Relaxed structures: ZnSiO3

In ZnSiO3, a fraction x of the Zn atoms was replaced by Mg. Every composition used one cell of 20 atoms with 4 of these sites, and the atoms and the lattice relaxed.

MgZn3Si4O12 (C2), relaxed in r2SCAN:
{"group": "C2", "cell": {"a": 10.866, "b": 10.857, "c": 5.457, "beta": 120.14}, "sites": [["Mg", "2b", 0, 0.751, 0.5], ["O", "4c", 0.106, 0.162, 0.8558], ["O", "4c", 0.1062, 0.336, 0.3563], ["O", "4c", 0.1085, 0.8357, 0.3605], ["O", "4c", 0.1086, 0.6663, 0.8566], ["O", "4c", 0.2483, 0.4921, 0.7684], ["O", "4c", 0.2485, 0.5079, 0.2686], ["Si", "4c", 0.2492, 0.4189, 0.5092], ["Si", "4c", 0.2494, 0.5812, 0.0094], ["Zn", "2a", 0, 0.2491, 0], ["Zn", "2a", 0, 0.7509, 0], ["Zn", "2b", 0, 0.2491, 0.5]]}

MgZnSi2O6 (I222), relaxed in r2SCAN:
{"group": "I222", "cell": {"a": 5.455, "b": 9.438, "c": 10.842}, "sites": [["Mg", "4j", 0, 0.5, 0.2508], ["O", "4g", 0, 0.2516, 0], ["O", "4h", 0, 0.2488, 0.5], ["O", "8k", 0.2478, 0.3919, 0.8339], ["O", "8k", 0.2478, 0.392, 0.3356], ["Si", "8k", 0.25, 0.2506, 0.9181], ["Zn", "4i", 0, 0, 0.2492]]}

Mg3ZnSi4O12 (C2), relaxed in r2SCAN:
{"group": "C2", "cell": {"a": 10.915, "b": 10.799, "c": 5.451, "beta": 119.95}, "sites": [["Mg", "2a", 0, 0.2493, 0], ["Mg", "2b", 0, 0.2493, 0.5], ["Mg", "2b", 0, 0.7507, 0.5], ["O", "4c", 0.1077, 0.8361, 0.3597], ["O", "4c", 0.1077, 0.6653, 0.8556], ["O", "4c", 0.1092, 0.1658, 0.8591], ["O", "4c", 0.1092, 0.3328, 0.3593], ["O", "4c", 0.2487, 0.4903, 0.773], ["O", "4c", 0.249, 0.5097, 0.2733], ["Si", "4c", 0.2494, 0.4179, 0.5112], ["Si", "4c", 0.2496, 0.5821, 0.0113], ["Zn", "2a", 0, 0.7506, 0]]}
